Computed properties of PtIr3Si4 (P4mm)

This crystal was built from PtNi3Si4 (Pmm2; itself made from NiSi by substitution) by replacing Ni by Ir.

VASP relaxed the cell in PBE, with PBE PAW potentials (Si, Ir, Pt), a 450 eV cutoff, Gaussian smearing of 0.1 eV. A copy was also relaxed with the machine-learned potential PET-OMat-S.

Computing times, on virtual CPUs of a shared server
Method | k-points | One run
PBE (VASP) | 12×12×4 | not given
r2SCAN (Quantum ESPRESSO) | 12×12×4 | 3.8 min on 12 CPUs
PET-OMat-S | n/a | 1.1 s on 1 CPU
One run is the wall time to compute the 8-atom cell from scratch, at fixed geometry with those k-points, plus any analysis of its bands, orbitals and charges, which differs between methods.

A machine-learned potential finds that this structure, once disturbed, distorts and gains at least 37 meV per atom. The density of states is a broadened average over interpolated bands, and can be 20% or more from the value at the Fermi level itself.

The crystal is tetragonal (P4mm). Its primitive cell in extended XYZ format, in Å:
8
Lattice="3.3133 0 0 0 3.3133 0 0 0 10.3982" pbc="T T T"
Si 0 0 0.827
Si 1.657 1.657 4.417
Si 0 0 5.996
Si 1.657 1.657 9.57
Ir 0 0 3.581
Ir 1.657 1.657 1.583
Ir 1.657 1.657 6.852
Pt 0 0 8.768

Property | Method and value
Formation energy (eV/atom) | PBE gives −0.508, PET-OMat-S gives −0.521
Volume per atom (Å³) | PBE gives 14.27, PET-OMat-S gives 14.25
Density of states at E_F (states/eV per atom) | PBE gives 0.55

It has no band gap in PBE, and the states at the Fermi level are mainly Ir d.

At 0 K, PET-OMat-S finds it unstable against strain.